Relaxed structures: SnSi4Ge5

One point defect at a time was put into SnSi4Ge5: Ge vacancy (next to 4 Si); H interstitial. The perfect cell has 40 atoms. Its lattice was held, and the atoms relaxed.

SnSi4Ge5 (I-4), relaxed in PBEsol (GPAW):
{"group": "I-4", "cell": {"a": 8.94, "c": 5.662}, "sites": [["Ge", "2b", 0, 0, 0.5], ["Ge", "8g", 0.1067, 0.7115, 0.9789], ["Si", "8g", 0.1002, 0.1953, 0.7511], ["Sn", "2c", 0, 0.5, 0.25]]}

A neutral Ge vacancy (next to 4 Si) in SnSi4Ge5 (I-4), 40-atom cell, relaxed in PBEsol (GPAW):
{"group": "I-4", "cell": {"a": 12.643, "c": 11.325}, "sites": [["Ge", "2a", 0, 0, 0], ["Ge", "2b", 0, 0, 0.5], ["Ge", "2d", 0, 0.5, 0.75], ["Ge", "8g", 0.0845, 0.6932, 0.4976], ["Ge", "8g", 0.0884, 0.6886, 0.0232], ["Ge", "8g", 0.0892, 0.1988, 0.7614], ["Ge", "8g", 0.0949, 0.2007, 0.261], ["Si", "8g", 0.0404, 0.3746, 0.3404], ["Si", "8g", 0.0457, 0.8519, 0.1274], ["Si", "8g", 0.0477, 0.3541, 0.8803], ["Si", "8g", 0.0484, 0.8484, 0.6213], ["Sn", "8g", 0.2453, 0.2532, 0.619]]}

A neutral H interstitial in SnSi4Ge5 (I-4), 40-atom cell, relaxed in PBEsol (GPAW):
41
Lattice="0 -8.9397 -5.6624 0 -8.9397 5.6624 -8.9397 0 5.6624" pbc="T T T"
Ge -0.069 -8.973 -2.871
Si -1.824 -9.859 -1.457
Si -3.625 -6.257 -1.507
Sn -0.016 -13.493 -1.403
Sn -0.1 -4.5 -1.442
Ge -6.404 -9.893 -0.16
Ge -2.623 -7.995 -0.159
Ge -1.009 -11.548 0.052
Ge -1.004 -2.594 0.102
Si -0.865 -16.145 1.342
Si -2.77 -12.551 1.369
Si -8.085 -10.698 1.366
Sn -4.508 -8.974 1.365
Si -0.941 -7.203 1.38
Si -2.783 -3.596 1.387
Si -5.882 -5.199 1.675
Ge -1.934 -14.416 2.638
H -4.668 -4.608 2.584
Ge -7.129 -12.486 2.666
Ge -1.941 -5.443 2.69
Ge -7.175 -3.487 2.72
Ge -0.049 -8.943 2.807
Ge -5.497 -16.03 2.904
Ge -3.549 -10.855 2.893
Ge -3.595 -1.914 2.904
Ge -5.477 -7.179 2.967
Si -5.421 -11.681 4.159
Si -1.793 -9.859 4.222
Si -7.274 -8.118 4.241
Si -3.628 -6.252 4.208
Si -5.448 -2.734 4.202
Si -7.268 -16.96 4.261
Ge -4.463 -13.409 5.531
Ge -6.404 -9.946 5.524
Ge -2.593 -7.992 5.512
Ge -4.531 -4.488 5.609
Ge -8.034 -6.384 5.735
Ge -7.846 -15.247 5.884
Si -8.128 -10.696 7.035
Sn -4.506 -8.954 7.029
Si -6.268 -5.388 7.044
